Computed properties of LiMgSb (P63mc)

LiMgSb was derived from LiBeSb (P63mc) by replacing Be by Mg.

How was it computed?
The geometry is from r2SCAN (VASP, 520 eV cutoff) under symmetry constraints. Values from PBEsol (VASP) follow a separate relaxation.

Computing times, on virtual CPUs of a shared Intel Xeon server
Method | k-points | One run
r2SCAN (VASP) | 7×7×4 | not given
PBEsol (VASP) | 7×7×4 | not given
TASK (GPAW) | 7×7×4 | 84 s on 2 CPUs
r2SCANh (VASP) | 4×4×2 | not given
HSE06 (VASP) | 4×4×2 | not given
One run is the wall time to compute the 6-atom cell from scratch, at fixed geometry with those k-points, plus any analysis of its bands, orbitals and charges, which differs between methods.

Spin-orbit coupling is left out of the properties listed below, though the crystal holds Sb. For the thermal conductivity, force constants were fitted to randomly displaced supercells, with k-meshes of their own, for the phonons' Boltzmann equation with three-phonon, four-phonon and isotope scattering. The crystal is perfect, ordered and at its 0 K volume, and conduction and scattering by electrons are left out. With r2SCAN or PBEsol, half of about 90 measured crystals came within a fifth and nine in ten within a factor of 2, not counting the softest and most anharmonic, for which no value is given. Where no program gave Born charges under r2SCAN, PBEsol's were used, which in eleven tests changed a value by up to 4%. A learned potential lacks long-range dipole forces, and is typically 10 to 25% from DFT.

Where are the atoms?
The crystal is hexagonal (P63mc). Its primitive cell in POSCAR format:
LiMgSb
1.0
4.658 0 0
-2.329 4.0339 0
0 0 7.7705
Li Mg Sb
2 2 2
Direct
0 0 0.9241
0 0 0.4241
0.3333 0.6667 0.1868
0.6667 0.3333 0.6868
0.3333 0.6667 0.8161
0.6667 0.3333 0.3161

What does the calculation predict?
Property | Method and value
Band gap (eV) | r2SCAN gives 1.51, PBEsol gives 0.96
Formation energy (eV/atom) | r2SCAN gives −0.627, PBEsol gives −0.499
Volume per atom (Å³) | r2SCAN gives 24.33, PBEsol gives 23.71
Mean lattice thermal conductivity at 300 K (W/(m K)) | r2SCAN gives 4.81, PBEsol gives 2.98

In r2SCAN the gap is indirect; the valence edge is mainly Sb p. TASK in the program GPAW disagrees on the band gap, giving 2.28 eV. The hybrid r2SCANh in the program VASP disagrees on the band gap, giving 1.91 eV.

What has been measured?
A sample of this composition has been made, with a cell that fits F-43m (Beleanu et al., 2011).

What is known of its stability?
At 0 K, PBEsol finds no imaginary vibration at the zone centre.